Relaxed structures: Ti4CuAl

Biaxial strain was applied to Ti4CuAl in the (110) plane. Positive strain is tensile. The atoms and the rest of the lattice relaxed, so that the only stress is the imposed one.

Ti4CuAl (P4/mmm), relaxed in PBEsol (VASP):
{"group": "P4/mmm", "cell": {"a": 2.841, "c": 11.543}, "sites": [["Al", "1d", 0.5, 0.5, 0.5], ["Cu", "1a", 0, 0, 0], ["Ti", "2g", 0, 0, 0.3242], ["Ti", "2h", 0.5, 0.5, 0.1526]]}

Ti4CuAl (P4/mmm), -1.5% biaxial strain in the (110) plane, relaxed in r2SCAN (VASP):
{"group": "Cmmm", "cell": {"a": 4.066, "b": 4.199, "c": 11.062}, "sites": [["Al", "2c", 0, 0.5, 0.5], ["Cu", "2a", 0, 0, 0], ["Ti", "4k", 0, 0, 0.327], ["Ti", "4l", 0, 0.5, 0.1544]]}

Ti4CuAl (P4/mmm), -1.5% biaxial strain in the (110) plane, relaxed in PBEsol (VASP):
{"group": "Cmmm", "cell": {"a": 3.957, "b": 4.089, "c": 11.371}, "sites": [["Al", "2c", 0, 0.5, 0.5], ["Cu", "2a", 0, 0, 0], ["Ti", "4k", 0, 0, 0.3251], ["Ti", "4l", 0, 0.5, 0.153]]}

Ti4CuAl (P4/mmm), -0.75% biaxial strain in the (110) plane, relaxed in r2SCAN (VASP):
{"group": "Cmmm", "cell": {"a": 4.097, "b": 4.162, "c": 11.146}, "sites": [["Al", "2c", 0, 0.5, 0.5], ["Cu", "2a", 0, 0, 0], ["Ti", "4k", 0, 0, 0.3269], ["Ti", "4l", 0, 0.5, 0.1542]]}

Ti4CuAl (P4/mmm), -0.75% biaxial strain in the (110) plane, relaxed in PBEsol (VASP):
{"group": "Cmmm", "cell": {"a": 3.987, "b": 4.053, "c": 11.458}, "sites": [["Al", "2c", 0, 0.5, 0.5], ["Cu", "2a", 0, 0, 0], ["Ti", "4k", 0, 0, 0.3246], ["Ti", "4l", 0, 0.5, 0.1527]]}

Ti4CuAl (P4/mmm), +0.75% biaxial strain in the (110) plane, relaxed in r2SCAN (VASP):
{"group": "Cmmm", "cell": {"a": 4.095, "b": 4.159, "c": 11.315}, "sites": [["Al", "2c", 0, 0.5, 0.5], ["Cu", "2a", 0, 0, 0], ["Ti", "4k", 0, 0, 0.3265], ["Ti", "4l", 0, 0.5, 0.1539]]}

Ti4CuAl (P4/mmm), +0.75% biaxial strain in the (110) plane, relaxed in PBEsol (VASP):
{"group": "Cmmm", "cell": {"a": 3.982, "b": 4.047, "c": 11.631}, "sites": [["Al", "2c", 0, 0.5, 0.5], ["Cu", "2a", 0, 0, 0], ["Ti", "4k", 0, 0, 0.3237], ["Ti", "4l", 0, 0.5, 0.1524]]}

Ti4CuAl (P4/mmm), +1.5% biaxial strain in the (110) plane, relaxed in r2SCAN (VASP):
{"group": "Cmmm", "cell": {"a": 4.061, "b": 4.19, "c": 11.399}, "sites": [["Al", "2c", 0, 0.5, 0.5], ["Cu", "2a", 0, 0, 0], ["Ti", "4k", 0, 0, 0.3262], ["Ti", "4l", 0, 0.5, 0.1537]]}

Ti4CuAl (P4/mmm), +1.5% biaxial strain in the (110) plane, relaxed in PBEsol (VASP):
{"group": "Cmmm", "cell": {"a": 3.943, "b": 4.078, "c": 11.718}, "sites": [["Al", "2c", 0, 0.5, 0.5], ["Cu", "2a", 0, 0, 0], ["Ti", "4k", 0, 0, 0.3226], ["Ti", "4l", 0, 0.5, 0.1521]]}

Ti4CuAl (P4/mmm), +1.5% biaxial strain in the (110) plane, other dimensions held, relaxed in r2SCAN (VASP):
{"group": "Cmmm", "cell": {"a": 4.128, "b": 4.19, "c": 11.399}, "sites": [["Al", "2c", 0, 0.5, 0.5], ["Cu", "2a", 0, 0, 0], ["Ti", "4k", 0, 0, 0.326], ["Ti", "4l", 0, 0.5, 0.1539]]}

Ti4CuAl (P4/mmm), +1.5% biaxial strain in the (110) plane, other dimensions held, relaxed in PBEsol (VASP):
{"group": "Cmmm", "cell": {"a": 4.017, "b": 4.078, "c": 11.718}, "sites": [["Al", "2c", 0, 0.5, 0.5], ["Cu", "2a", 0, 0, 0], ["Ti", "4k", 0, 0, 0.3225], ["Ti", "4l", 0, 0.5, 0.1521]]}
